Relaxed structures: Y2ScInN4

Films of Y2ScInN4 with (110) faces were cut to different thicknesses. Each has the bulk's composition, and bare surfaces. The in-plane lattice was held at the bulk's, and all atoms relaxed.

The (110) surface of Y2ScInN4 (P4mm), 4.7 Å film, relaxed in PBEsol (Quantum ESPRESSO):
16
Lattice="9.3841 0 0 0 4.7384 0 0 0 15.3706" pbc="T T F"
Y 2.443 0 6.488
N 4.783 0 6.479
Y 9.33 2.369 6.51
Sc 6.99 0 6.648
N 9.272 0 6.593
N 2.358 2.369 6.601
In 4.741 2.369 6.597
N 7.003 2.369 6.642
N 7.003 0 8.729
Sc 6.99 2.369 8.722
N 2.358 0 8.77
In 4.741 0 8.774
N 9.272 2.369 8.778
Y 9.33 0 8.861
Y 2.443 2.369 8.882
N 4.783 2.369 8.892

The (110) surface of Y2ScInN4 (P4mm), 7.1 Å film, relaxed in PBEsol (Quantum ESPRESSO):
24
Lattice="9.3841 0 0 0 4.7384 0 0 0 17.7413" pbc="T T F"
Y 2.452 0 6.469
N 9.229 0 6.543
N 2.331 2.369 6.513
Y 9.304 2.369 6.501
N 4.778 0 6.569
In 4.767 2.369 6.599
Sc 7.011 0 6.721
N 7 2.369 6.678
Y 0.002 0 8.871
N 2.352 0 8.871
In 4.722 0 8.871
N 7.038 0 8.871
Y 2.431 2.369 8.871
N 4.767 2.369 8.871
Sc 7.004 2.369 8.871
N 9.317 2.369 8.871
Sc 7.011 0 11.02
In 4.767 2.369 11.142
N 7 2.369 11.064
N 4.778 0 11.173
N 9.229 0 11.198
N 2.331 2.369 11.228
Y 9.304 2.369 11.24
Y 2.452 0 11.273

The (110) surface of Y2ScInN4 (P4mm), 9.5 Å film, relaxed in PBEsol (Quantum ESPRESSO):
32
Lattice="9.3841 0 0 0 4.7384 0 0 0 20.1119" pbc="T T F"
Y 2.446 0 6.456
N 9.22 0 6.541
N 2.348 2.369 6.523
Y 9.288 2.369 6.493
N 4.783 0 6.574
In 4.769 2.369 6.626
N 6.99 2.369 6.733
Sc 6.999 0 6.755
N 2.338 0 8.803
Y 2.432 2.369 8.847
N 9.312 2.369 8.829
In 4.734 0 8.877
N 7.034 0 8.899
Y 9.368 0 8.868
N 4.77 2.369 8.941
Sc 7.009 2.369 8.913
N 4.77 0 11.17
Sc 7.009 0 11.199
In 4.734 2.369 11.235
N 7.034 2.369 11.213
Y 9.368 2.369 11.244
Y 2.432 0 11.265
N 9.312 0 11.283
N 2.338 2.369 11.309
N 6.99 0 13.379
Sc 6.999 2.369 13.357
In 4.769 0 13.486
N 4.783 2.369 13.538
N 2.348 0 13.589
Y 9.288 0 13.619
N 9.22 2.369 13.571
Y 2.446 2.369 13.656

The (110) surface of Y2ScInN4 (P4mm), 11.9 Å film, relaxed in PBEsol (Quantum ESPRESSO):
40
Lattice="9.3841 0 0 0 4.7384 0 0 0 22.4826" pbc="T T F"
Y 2.454 0 6.452
N 9.206 0 6.544
N 2.344 2.369 6.512
Y 9.28 2.369 6.495
N 4.78 0 6.587
In 4.771 2.369 6.635
N 6.984 2.369 6.746
Sc 6.993 0 6.77
N 2.351 0 8.816
Y 2.429 2.369 8.844
N 9.306 2.369 8.828
In 4.741 0 8.897
N 7.024 0 8.929
Y 9.363 0 8.864
N 4.772 2.369 8.948
Sc 7.008 2.369 8.935
Y 2.444 0 11.241
N 4.78 0 11.241
Sc 7.027 0 11.241
N 9.286 0 11.241
N 2.318 2.369 11.241
In 4.76 2.369 11.241
N 7.033 2.369 11.241
Y 9.346 2.369 11.241
N 4.772 2.369 13.534
Sc 7.008 2.369 13.548
In 4.741 0 13.586
N 7.024 0 13.553
Y 9.363 0 13.619
Y 2.429 2.369 13.639
N 2.351 0 13.666
N 9.306 2.369 13.655
Sc 6.993 0 15.713
N 6.984 2.369 15.736
In 4.771 2.369 15.848
N 4.78 0 15.895
N 9.206 0 15.939
Y 2.454 0 16.03
N 2.344 2.369 15.971
Y 9.28 2.369 15.988
